Relaxed structures from a DFT study of La on Cd's site in CdSe (P63mc)

They can include metastable forms and reference structures, such as a clean host or a free molecule. Learned potentials proposed many of the starting structures, and made any amorphous part.

A periodic cell (Cd23LaSe24, charge +1), relaxed in r2SCAN+rVV10:
48
Lattice="8.6326 0 -7.0431 -4.3163 7.476 -7.0431 4.3163 7.476 7.0431" pbc="T T T"
Cd 4.32 4.988 -10.555
Se 2.203 8.707 -7.958
Se 6.45 8.78 -7.972
Se 4.336 4.985 -7.915
Cd 2.186 6.246 -7.04
Cd 6.394 6.35 -6.995
Cd 0.128 9.977 -6.97
Cd 4.311 9.952 -7.015
Cd 8.593 9.986 -7.047
Cd 6.364 13.544 -6.991
Se 8.646 2.49 -4.564
Se 4.374 2.531 -4.419
Se -2.179 6.253 -4.395
Se 2.211 6.285 -4.397
Se 6.49 6.266 -4.375
Se 0.043 9.973 -4.351
Se 4.336 9.985 -4.385
Se 8.585 9.987 -4.405
Se 6.471 13.706 -4.372
Cd 8.64 4.97 -3.58
Cd 0.029 5.116 -3.565
Cd 10.686 8.663 -3.595
Cd -2.152 8.756 -3.562
Cd 6.516 1.254 -3.544
Cd 4.339 5.004 -3.516
Cd 4.342 12.444 -3.451
Cd 0.03 12.464 -3.482
Cd 6.459 8.743 -3.45
Cd 2.213 8.753 -3.448
Se 2.415 1.099 -0.915
Se 4.297 4.948 -0.879
Se 8.557 4.911 -0.941
Se -0.012 5.258 -0.907
Se 10.46 8.527 -0.946
Se 6.351 8.682 -0.806
Se 2.171 8.799 -0.803
Se 4.375 12.39 -0.804
Se -0.026 12.49 -0.849
La -0.05 2.447 -0.465
Cd 6.457 6.176 0.014
Cd 2.244 6.309 0.007
Cd 8.461 9.997 0.003
Cd 2.198 13.579 0.028
Cd 4.296 9.966 0.217
Se 2.189 6.184 2.629
Se 6.508 6.188 2.652
Se 4.326 9.972 2.93
Cd 6.609 8.672 3.467

A periodic cell (Cd23LaSe24, charge +1), relaxed in r2SCAN+rVV10:
48
Lattice="8.6326 0 -7.0431 -4.3163 7.476 -7.0431 4.3163 7.476 7.0431" pbc="T T T"
Se 2.26 8.71 -8.021
Se 6.469 8.781 -8.017
Se 4.344 4.979 -7.935
Cd 2.199 6.263 -7.069
Cd 6.392 6.357 -7.026
Cd 0.198 9.972 -7.013
Cd 4.343 9.965 -7.032
Cd 6.426 13.537 -7.029
Se 8.677 2.499 -4.682
Se 4.382 2.521 -4.416
Se -2.178 6.23 -4.414
Se 2.22 6.281 -4.424
Se 6.497 6.255 -4.402
Se 0.059 9.946 -4.391
Se 4.348 9.976 -4.402
Se 8.6 9.962 -4.421
Se 6.481 13.691 -4.407
Cd 6.569 1.262 -3.627
Cd 8.646 4.942 -3.615
Cd 0.038 5.135 -3.566
Cd -2.164 8.748 -3.619
Cd 10.697 8.66 -3.576
Cd 4.347 5.005 -3.53
Cd 2.223 8.745 -3.463
Cd 6.467 8.728 -3.465
Cd 0.047 12.436 -3.525
Cd 4.353 12.438 -3.469
Cd 8.632 12.444 -3.531
Se 8.601 4.92 -0.971
Se 2.466 1.08 -0.906
Se 4.336 4.955 -0.894
Se 0.02 5.319 -0.917
Se 10.508 8.535 -0.933
Se 0.012 12.448 -0.888
Se 6.394 8.692 -0.817
Se 2.22 8.8 -0.815
Se 4.398 12.391 -0.82
La 0.009 2.49 -0.597
Cd 6.503 6.184 -0.015
Cd 2.288 6.32 0.015
Cd -0.014 9.948 -0.023
Cd 8.507 9.994 0.012
Cd 2.21 13.559 0.011
Cd 4.338 9.971 0.214
Se 2.204 6.187 2.631
Se 6.522 6.181 2.63
Se 4.351 9.972 2.951
Cd 6.634 8.647 3.489

A periodic cell (Cd23LaSe24, charge +1), relaxed in r2SCAN+rVV10:
48
Lattice="8.6326 0 -7.0431 -4.3163 7.476 -7.0431 4.3163 7.476 7.0431" pbc="T T T"
Cd 2.133 8.703 -10.567
Se 4.311 4.969 -7.925
Se 2.18 8.691 -7.943
Se 6.439 8.765 -7.949
Cd 8.591 9.971 -7.054
Cd 2.158 6.223 -7.049
Cd 6.37 6.326 -7.009
Cd 0.107 9.974 -7
Cd 4.29 9.952 -7.029
Cd 6.389 13.563 -7.012
Se 4.334 2.516 -4.421
Se 8.623 2.485 -4.415
Se -2.204 6.233 -4.422
Se 6.464 6.24 -4.387
Se 2.182 6.262 -4.411
Se 0.008 9.957 -4.378
Se 4.308 9.967 -4.401
Se 8.572 9.973 -4.417
Se 6.459 13.696 -4.389
Cd 0.001 5.072 -3.61
Cd 10.694 8.673 -3.616
Cd 4.31 4.994 -3.519
Cd 8.619 5 -3.522
Cd -2.145 8.707 -3.531
Cd 2.175 8.735 -3.488
Cd 6.441 8.725 -3.493
Cd 0.002 12.448 -3.514
Cd 4.32 12.433 -3.497
Cd 8.614 12.447 -3.52
Se -0.033 5.258 -0.951
Se 10.482 8.543 -0.963
Se 2.375 1.109 -0.935
Se 8.552 4.932 -0.898
Se 4.28 4.954 -0.884
Se 6.358 8.684 -0.851
Se 4.35 12.4 -0.853
Se -0.034 12.466 -0.878
Se 2.152 8.783 -0.846
La -0.068 2.465 -0.281
Cd 6.433 6.197 0.006
Cd 2.213 6.309 -0.003
Cd 8.464 9.976 -0.001
Cd 2.178 13.581 -0.006
Cd 4.285 9.964 0.132
Se 2.158 6.183 2.621
Se 6.479 6.185 2.643
Se 4.305 9.962 2.818
Cd 6.545 8.671 3.449

A periodic cell (Cd47LaSe48, charge +1), relaxed in r2SCAN+rVV10:
96
Lattice="0 0 14.0861 12.9489 7.476 0 0 14.9521 0" pbc="T T T"
Cd 6.45 6.221 0.003
Cd 4.284 9.959 0.029
Cd 6.467 13.684 0.006
Cd 8.608 17.43 0.029
Cd 12.924 17.454 0.003
Cd 2.229 6.337 0.065
Cd 8.47 9.983 0.067
Cd 2.198 13.568 0.066
Cd 10.686 13.816 0.065
Cd 4.444 17.463 0.062
Cd 10.712 21.04 0.066
Se 12.936 9.963 2.497
Se 6.47 6.232 2.636
Se 6.46 13.704 2.639
Se 12.942 17.436 2.637
Se 4.3 2.488 2.687
Se 2.143 6.221 2.687
Se 10.78 6.236 2.69
Se 4.305 9.967 2.66
Se 8.631 9.964 2.688
Se 2.147 13.716 2.689
Se 10.789 13.698 2.689
Se 8.624 17.441 2.661
Cd 4.328 4.994 3.531
Cd 8.612 4.98 3.534
Cd 2.147 8.726 3.535
Cd 6.458 8.715 3.526
Cd 12.941 12.415 3.547
Cd 4.312 12.459 3.536
Cd 8.605 12.47 3.533
Cd 6.472 16.187 3.53
Cd 10.787 16.205 3.533
Cd 12.938 19.912 3.526
Cd 2.113 1.268 3.551
Cd 10.813 8.738 3.556
Se 2.104 1.271 6.2
Se 4.313 4.986 6.166
Se 8.606 4.98 6.169
Se 2.139 8.729 6.171
Se 6.455 8.708 6.163
Se 10.821 8.743 6.203
Se 12.942 12.402 6.197
Se 4.319 12.458 6.171
Se 8.618 12.462 6.166
Se 6.471 16.183 6.167
Se 10.788 16.208 6.169
Se 12.939 19.928 6.161
Cd 2.148 6.234 7.003
Cd 10.774 6.219 6.994
Cd 4.305 9.964 7.035
Cd 8.61 9.961 7
Cd 2.155 13.7 6.999
Cd 10.784 13.711 6.992
Cd 4.317 17.439 6.995
Cd 8.622 17.439 7.037
Cd 6.459 6.229 7.062
Cd 6.472 13.7 7.062
Cd 12.94 17.451 7.06
Cd 12.938 9.964 7.239
Se 4.342 2.517 9.649
Se 8.583 9.996 9.648
Se 2.142 13.661 9.65
Se 10.744 13.72 9.646
Se 10.788 21.132 9.647
Se 2.188 6.242 9.653
Se 6.473 6.234 9.703
Se 4.306 9.964 9.673
Se 6.458 13.707 9.704
Se 8.622 17.441 9.676
Se 12.939 17.437 9.702
Se 12.935 9.963 9.967
Cd 10.654 8.647 10.491
Cd 2.157 8.723 10.548
Cd 4.303 12.448 10.55
Cd 12.938 12.591 10.505
Cd 2.265 16.129 10.5
Cd 10.773 16.198 10.546
Cd 4.321 4.988 10.572
Cd 6.455 8.728 10.562
Cd 8.614 12.47 10.574
Cd 6.472 16.202 10.552
Cd 8.627 19.923 10.552
Cd 12.94 19.92 10.58
Se 4.28 4.97 13.219
Se 10.484 8.548 13.154
Se 6.398 8.696 13.205
Se 2.136 8.771 13.192
Se 4.344 12.417 13.193
Se 8.64 12.443 13.22
Se 12.93 12.768 13.166
Se 2.424 16.031 13.162
Se 6.505 16.16 13.196
Se 10.764 16.25 13.191
Se 8.565 19.889 13.195
Se 12.93 19.959 13.225
La 12.925 9.95 13.626

A periodic cell (Cd47LaSe48, charge +1), relaxed in r2SCAN+rVV10:
96
Lattice="0 0 14.0861 12.9489 7.476 0 0 14.9521 0" pbc="T T T"
Cd 4.309 9.965 0.02
Cd 8.624 17.442 0.021
Cd 2.254 6.343 0.057
Cd 8.482 9.991 0.056
Cd 2.202 13.561 0.057
Cd 10.684 13.827 0.057
Cd 4.47 17.467 0.057
Cd 10.732 21.032 0.055
Se 0.001 2.494 2.419
Se 6.477 6.233 2.622
Se 0.001 9.963 2.622
Se 6.47 13.709 2.623
Se 4.312 2.49 2.678
Se 2.152 6.223 2.678
Se 10.791 6.235 2.677
Se 4.316 9.969 2.652
Se 8.642 9.966 2.678
Se 2.154 13.716 2.679
Se 10.794 13.703 2.679
Se 8.632 17.444 2.652
Cd 2.108 1.279 3.502
Cd 4.335 4.994 3.52
Cd 8.619 4.984 3.52
Cd 2.154 8.73 3.52
Cd 6.47 8.714 3.52
Cd 10.844 8.75 3.501
Cd 12.946 12.402 3.503
Cd 4.323 12.462 3.521
Cd 8.612 12.471 3.519
Cd 6.481 16.188 3.524
Cd 10.795 16.209 3.521
Cd 12.947 19.913 3.519
Se 2.104 1.281 6.165
Se -0.001 4.925 6.166
Se 4.319 4.987 6.155
Se 8.619 4.988 6.157
Se 2.151 8.731 6.157
Se 6.47 8.714 6.157
Se 10.845 8.754 6.165
Se 4.323 12.464 6.158
Se 8.627 12.464 6.155
Se 6.478 16.188 6.16
Se 10.797 16.209 6.157
Se 12.947 19.931 6.155
Cd 2.151 6.234 6.987
Cd 6.467 6.229 7.045
Cd 10.783 6.236 6.984
Cd 0.001 9.974 7.046
Cd 4.316 9.97 7.021
Cd 8.634 9.961 6.985
Cd 2.161 13.715 6.985
Cd 6.478 13.702 7.047
Cd 10.797 13.711 6.984
Cd 4.316 17.438 6.987
Cd 8.633 17.447 7.021
Cd 0 2.496 7.242
Se 4.352 2.52 9.64
Se 2.199 6.248 9.639
Se 8.598 9.997 9.639
Se 2.152 13.666 9.638
Se 10.75 13.726 9.637
Se 10.795 21.14 9.638
Se 6.481 6.237 9.688
Se 0.001 9.958 9.688
Se 4.316 9.97 9.66
Se 6.465 13.712 9.689
Se 8.633 17.447 9.66
Se 0.001 2.495 9.989
Cd -0.001 5.141 10.51
Cd 10.658 8.648 10.507
Cd 2.17 8.728 10.539
Cd 6.464 8.73 10.539
Cd 4.313 12.45 10.54
Cd 2.291 16.124 10.513
Cd 6.486 16.206 10.538
Cd 10.779 16.206 10.539
Cd 8.631 19.926 10.538
Cd 4.331 4.993 10.561
Cd -0.001 12.443 10.555
Cd 8.617 12.472 10.558
Se 4.296 4.97 13.207
Se 10.495 8.548 13.165
Se 6.416 8.701 13.182
Se 2.159 8.777 13.182
Se 4.356 12.421 13.183
Se 8.648 12.446 13.204
Se 12.942 12.806 13.167
Se 2.453 16.026 13.169
Se 6.528 16.168 13.18
Se 10.775 16.259 13.182
Se 8.578 19.897 13.181
Se 12.943 19.954 13.202
La 12.946 9.97 13.53
Cd 6.464 6.228 14.073
Cd 6.478 13.694 14.075
Cd 12.944 17.45 14.074

A periodic cell (Cd47LaSe48, charge +1), relaxed in r2SCAN+rVV10:
96
Lattice="0 0 14.0861 12.9489 7.476 0 0 14.9521 0" pbc="T T T"
Cd 6.451 6.223 0.004
Cd 2.231 6.339 0.03
Cd 4.296 9.967 0.018
Cd 8.473 9.981 0.029
Cd 2.201 13.576 0.029
Cd 6.477 13.692 0.006
Cd 10.694 13.821 0.042
Cd 8.618 17.437 0.023
Cd 4.446 17.458 0.042
Cd 12.937 17.46 0.005
Cd 10.717 21.046 0.04
Se 6.475 6.234 2.637
Se 4.312 9.97 2.65
Se 12.945 9.969 2.623
Se 6.467 13.707 2.639
Se 12.945 17.442 2.638
Se 4.311 2.492 2.668
Se 2.15 6.224 2.658
Se 10.789 6.235 2.664
Se 8.638 9.967 2.655
Se 2.151 13.714 2.657
Se 10.79 13.702 2.667
Se 8.63 17.444 2.655
Cd 4.323 4.996 3.526
Cd 8.619 4.981 3.53
Cd 2.152 8.729 3.521
Cd 6.467 8.72 3.521
Cd -0.001 12.448 3.525
Cd 4.315 12.459 3.523
Cd 8.614 12.462 3.525
Cd 6.481 16.189 3.533
Cd 10.79 16.208 3.531
Cd 10.779 8.718 3.562
Cd 12.946 12.471 3.564
Cd 2.165 16.193 3.56
Se 2.13 1.262 6.201
Se 4.313 4.986 6.159
Se 8.62 4.983 6.163
Se 2.149 8.729 6.156
Se 6.467 8.716 6.156
Se 10.811 8.738 6.203
Se 12.947 12.432 6.204
Se -0.001 12.46 6.157
Se 4.319 12.464 6.158
Se 8.627 12.461 6.157
Se 6.476 16.19 6.166
Se 10.792 16.206 6.164
Cd 2.161 6.242 7.01
Cd 6.467 6.23 7.033
Cd 4.312 9.97 7.015
Cd 8.617 9.969 7.007
Cd 2.16 13.7 7.012
Cd 6.474 13.702 7.037
Cd 10.782 13.715 7.008
Cd 4.324 17.445 7.008
Cd 8.631 17.444 7.03
Cd 12.947 17.451 7.035
Cd 10.783 21.172 7.005
Cd 12.947 9.968 7.164
Se 4.343 2.513 9.655
Se 2.19 6.247 9.658
Se 6.476 6.233 9.677
Se 4.312 9.97 9.656
Se 8.596 9.993 9.654
Se 2.15 13.673 9.659
Se 6.468 13.709 9.68
Se 10.755 13.722 9.655
Se 8.63 17.444 9.669
Se 12.944 17.442 9.678
Se 10.79 21.145 9.652
Se 12.943 9.968 9.866
Cd 2.159 8.739 10.536
Cd 6.454 8.721 10.534
Cd 10.691 8.669 10.471
Cd 4.321 12.45 10.535
Cd 12.947 12.568 10.477
Cd 2.247 16.148 10.483
Cd 6.483 16.196 10.542
Cd 10.783 16.21 10.541
Cd 8.621 19.928 10.54
Cd 4.327 4.99 10.559
Cd 8.618 12.47 10.558
Cd 12.943 19.924 10.558
Se 10.51 8.563 13.136
Se 12.934 12.757 13.145
Se 2.4 16.053 13.15
Se 4.285 4.968 13.207
Se 6.401 8.694 13.18
Se 2.143 8.779 13.181
Se 4.354 12.426 13.181
Se 8.646 12.445 13.207
Se 6.513 16.164 13.186
Se 10.775 16.256 13.186
Se 8.567 19.896 13.185
Se 12.934 19.962 13.206
La 12.917 9.958 13.793

A periodic cell (Cd23LaSe24, charge +1), relaxed in HSE06:
48
Lattice="8.6326 0 -7.0431 -4.3163 7.476 -7.0431 4.3163 7.476 7.0431" pbc="T T T"
Cd 4.317 4.989 -10.554
Se 2.205 8.704 -7.964
Se 6.448 8.778 -7.972
Se 4.328 4.984 -7.914
Cd 2.179 6.247 -7.039
Cd 6.385 6.35 -6.998
Cd 0.138 9.978 -6.978
Cd 4.308 9.953 -7.014
Cd 8.589 9.98 -7.046
Cd 6.374 13.547 -6.993
Se 8.646 2.491 -4.569
Se 4.366 2.531 -4.414
Se -2.178 6.25 -4.396
Se 2.21 6.285 -4.394
Se 6.489 6.267 -4.376
Se 0.042 9.97 -4.359
Se 4.333 9.982 -4.383
Se 8.583 9.986 -4.401
Se 6.467 13.702 -4.373
Cd 6.516 1.257 -3.557
Cd 8.638 4.965 -3.578
Cd 0.028 5.121 -3.567
Cd 10.679 8.661 -3.593
Cd -2.156 8.755 -3.568
Cd 4.341 5.006 -3.515
Cd 0.032 12.461 -3.49
Cd 6.456 8.742 -3.449
Cd 2.209 8.755 -3.448
Cd 4.341 12.44 -3.448
Se 2.426 1.091 -0.915
Se 8.565 4.917 -0.936
Se 4.301 4.954 -0.877
Se -0.013 5.276 -0.911
Se 10.464 8.528 -0.944
Se -0.024 12.481 -0.855
Se 6.361 8.688 -0.802
Se 2.171 8.796 -0.8
Se 4.369 12.391 -0.799
La -0.044 2.457 -0.453
Cd 6.463 6.18 0.011
Cd 2.245 6.311 0.012
Cd 8.472 9.994 0.009
Cd 2.193 13.576 0.027
Cd 4.298 9.964 0.215
Se 2.187 6.187 2.634
Se 6.51 6.189 2.653
Se 4.326 9.971 2.934
Cd 6.61 8.666 3.469

A periodic cell (Cd23LaSe24, net moment 1 μB), relaxed in HSE06:
48
Lattice="8.6326 0 -7.0431 -4.3163 7.476 -7.0431 4.3163 7.476 7.0431" pbc="T T T"
Se 2.235 8.713 -8.021
Se 6.433 8.788 -8.024
Se 4.311 4.98 -7.917
Cd 2.165 6.27 -7.057
Cd 8.578 9.951 -7.058
Cd 6.341 6.378 -7.005
Cd 0.185 9.98 -6.999
Cd 4.313 9.966 -7.015
Cd 6.384 13.526 -7.003
Se 8.643 2.493 -4.729
Se 4.359 2.535 -4.388
Se -2.201 6.241 -4.385
Se 2.205 6.292 -4.41
Se 6.48 6.267 -4.385
Se 0.04 9.958 -4.377
Se 4.324 9.976 -4.389
Se 8.573 9.971 -4.409
Se 6.454 13.694 -4.383
Cd 6.558 1.273 -3.631
Cd 8.621 4.913 -3.632
Cd -2.203 8.776 -3.634
Cd 4.331 5.021 -3.51
Cd 0.023 5.163 -3.541
Cd 10.644 8.648 -3.541
Cd 0.037 12.445 -3.505
Cd 8.608 12.45 -3.514
Cd 6.444 8.739 -3.439
Cd 2.197 8.753 -3.436
Cd 4.334 12.43 -3.437
Se 8.571 4.913 -0.981
Se 2.456 1.066 -0.877
Se 4.3 4.961 -0.872
Se -0.019 5.33 -0.886
Se 10.48 8.538 -0.888
Se -0.021 12.457 -0.867
Se 6.366 8.696 -0.791
Se 2.19 8.805 -0.787
Se 4.37 12.376 -0.789
La -0.011 2.487 -0.685
Cd 6.484 6.183 -0.008
Cd 2.259 6.326 0.044
Cd 8.473 10.004 0.042
Cd 2.184 13.543 0.044
Cd 4.311 9.963 0.267
Se 6.513 6.179 2.639
Se 2.182 6.185 2.659
Se 4.327 9.971 3.027
Cd 6.632 8.634 3.514

A periodic cell (Cd23LaSe24, charge +1), relaxed in DD-RSH-CAM:
48
Lattice="8.6326 0 -7.0431 -4.3163 7.476 -7.0431 4.3163 7.476 7.0431" pbc="T T T"
Cd 4.316 4.99 -10.554
Se 2.205 8.704 -7.965
Se 6.447 8.778 -7.974
Se 4.33 4.983 -7.914
Cd 2.181 6.247 -7.04
Cd 6.387 6.35 -6.998
Cd 0.137 9.977 -6.979
Cd 4.307 9.953 -7.014
Cd 8.588 9.982 -7.047
Cd 6.373 13.549 -6.993
Se 8.646 2.491 -4.579
Se 4.368 2.532 -4.416
Se -2.18 6.251 -4.397
Se 2.211 6.286 -4.394
Se 6.49 6.267 -4.376
Se 0.041 9.969 -4.358
Se 4.333 9.982 -4.383
Se 8.581 9.987 -4.402
Se 6.467 13.704 -4.372
Cd 6.518 1.259 -3.559
Cd 8.637 4.962 -3.58
Cd 0.028 5.123 -3.569
Cd 10.676 8.659 -3.596
Cd -2.159 8.756 -3.57
Cd 4.342 5.007 -3.515
Cd 0.032 12.46 -3.49
Cd 6.456 8.741 -3.447
Cd 2.209 8.755 -3.446
Cd 4.341 12.44 -3.446
Se 2.419 1.094 -0.915
Se 8.565 4.916 -0.938
Se 4.299 4.953 -0.877
Se -0.014 5.268 -0.911
Se 10.472 8.532 -0.944
Se -0.024 12.485 -0.855
Se 6.359 8.688 -0.799
Se 2.171 8.798 -0.798
Se 4.37 12.389 -0.797
La -0.043 2.457 -0.444
Cd 6.463 6.179 0.009
Cd 2.243 6.31 0.011
Cd 8.474 9.993 0.008
Cd 2.193 13.578 0.027
Cd 4.297 9.963 0.223
Se 2.187 6.184 2.633
Se 6.51 6.187 2.652
Se 4.325 9.971 2.946
Cd 6.612 8.665 3.467

A periodic cell (Cd23LaSe24, net moment 1 μB), relaxed in DD-RSH-CAM:
48
Lattice="8.6326 0 -7.0431 -4.3163 7.476 -7.0431 4.3163 7.476 7.0431" pbc="T T T"
Se 2.236 8.713 -8.024
Se 6.432 8.789 -8.027
Se 4.314 4.979 -7.917
Cd 2.166 6.27 -7.059
Cd 8.578 9.952 -7.06
Cd 6.342 6.378 -7.006
Cd 0.184 9.979 -6.999
Cd 4.313 9.966 -7.015
Cd 6.384 13.527 -7.003
Se 8.643 2.493 -4.741
Se 4.362 2.536 -4.388
Se -2.204 6.243 -4.385
Se 2.208 6.294 -4.412
Se 6.482 6.267 -4.384
Se 0.039 9.957 -4.376
Se 4.324 9.976 -4.389
Se 8.571 9.973 -4.411
Se 6.453 13.696 -4.383
Cd 6.561 1.275 -3.634
Cd 8.621 4.909 -3.636
Cd -2.206 8.778 -3.637
Cd 4.332 5.022 -3.51
Cd 0.023 5.167 -3.545
Cd 10.641 8.646 -3.544
Cd 0.037 12.444 -3.505
Cd 8.607 12.451 -3.514
Cd 6.443 8.738 -3.438
Cd 2.197 8.753 -3.434
Cd 4.334 12.43 -3.436
Se 8.571 4.912 -0.984
Se 2.451 1.07 -0.876
Se 4.298 4.96 -0.872
Se -0.019 5.324 -0.887
Se 10.486 8.541 -0.888
Se -0.021 12.46 -0.867
Se 6.363 8.697 -0.789
Se 2.192 8.807 -0.784
Se 4.371 12.373 -0.787
La -0.011 2.487 -0.672
Cd 6.484 6.182 -0.011
Cd 2.257 6.326 0.044
Cd 8.474 10.003 0.041
Cd 2.185 13.544 0.043
Cd 4.311 9.963 0.279
Se 6.513 6.176 2.637
Se 2.182 6.182 2.659
Se 4.327 9.972 3.042
Cd 6.635 8.632 3.511
